Relaxed structures: CdSn3S4

In CdSn3S4, every Sn atom was replaced by Mg, Cu or Zn. Each began in the structure of CdSn3S4, and the atoms and the lattice relaxed within its symmetry.

CdMg3S4 (P4mm), unstable to distortion according to a learned potential, relaxed in rev-vdW-DF2 (VASP):
{"group": "P4mm", "cell": {"a": 7.017, "c": 4.259}, "sites": [["Cd", "1b", 0.5, 0.5, 0.1179], ["Mg", "1a", 0, 0, 0.0902], ["Mg", "2c", 0, 0.5, 0.9277], ["S", "4d", 0.2456, 0.2456, 0.9841]]}

CdZn3S4 (P4mm), unstable to distortion according to a learned potential, relaxed in rev-vdW-DF2 (VASP):
{"group": "P4mm", "cell": {"a": 6.725, "c": 3.738}, "sites": [["Cd", "1b", 0.5, 0.5, 0.6188], ["S", "4d", 0.2525, 0.2525, 0.0438], ["Zn", "1a", 0, 0, 0.002], ["Zn", "2c", 0, 0.5, 0.1021]]}

CdCu3S4 (P4mm), held on the lattice of CdSn3S4, relaxed in rev-vdW-DF2 (VASP):
{"group": "P4mm", "cell": {"a": 7.046, "c": 3.994}, "sites": [["Cd", "1b", 0.5, 0.5, 0.8475], ["Cu", "1a", 0, 0, 0.9439], ["Cu", "2c", 0, 0.5, 0.0667], ["S", "4d", 0.2346, 0.2346, 0.0188]]}
